Relaxed structures: In

Films of In with (111) faces were cut to different thicknesses. Each has the bulk's composition, and bare surfaces. The in-plane lattice was held at the bulk's, and all atoms relaxed.

The (111) surface of In (Im-3m), 5.5 Å film, relaxed in PBE (Quantum ESPRESSO):
5
Lattice="5.3951 0 0 -2.6975 4.6723 0 0 0 17.3901" pbc="T T F"
In 4.046 0.779 7.078
In -1.349 3.894 7.077
In 1.349 2.336 8.695
In 4.046 0.779 10.313
In -1.349 3.894 10.312

The (111) surface of In (Im-3m), 9.9 Å film, relaxed in PBE (Quantum ESPRESSO):
9
Lattice="5.3951 0 0 -2.6975 4.6723 0 0 0 21.7803" pbc="T T F"
In -1.349 3.894 7.009
In 4.046 0.779 7.479
In 1.349 2.336 8.445
In -1.349 3.894 10.135
In 4.046 0.779 10.89
In 1.349 2.336 11.646
In -1.349 3.894 13.335
In 4.046 0.779 14.302
In 1.349 2.336 14.771

The (111) surface of In (Im-3m), 14.3 Å film, relaxed in PBE (Quantum ESPRESSO):
13
Lattice="5.3951 0 0 -2.6975 4.6723 0 0 0 26.1704" pbc="T T F"
In -1.349 3.894 6.744
In 4.046 0.779 7.439
In 1.349 2.336 8.489
In -1.349 3.894 9.916
In 4.046 0.779 10.813
In 1.349 2.336 11.872
In -1.349 3.894 13.085
In 4.046 0.779 14.298
In 1.349 2.336 15.357
In -1.349 3.894 16.255
In 4.046 0.779 17.681
In 1.349 2.336 18.732
In -1.349 3.894 19.427

The (111) surface of In (Im-3m), 18.7 Å film, relaxed in PBE (Quantum ESPRESSO):
17
Lattice="5.3951 0 0 -2.6975 4.6723 0 0 0 30.5606" pbc="T T F"
In -1.349 3.894 6.786
In 4.046 0.779 7.602
In 1.349 2.336 8.496
In -1.349 3.894 9.941
In 4.046 0.779 10.867
In 1.349 2.336 11.86
In -1.349 3.894 13.126
In 4.046 0.779 14.169
In 1.349 2.336 15.28
In -1.349 3.894 16.391
In 4.046 0.779 17.435
In 1.349 2.336 18.7
In -1.349 3.894 19.693
In 4.046 0.779 20.62
In 1.349 2.336 22.065
In -1.349 3.894 22.959
In 4.046 0.779 23.775
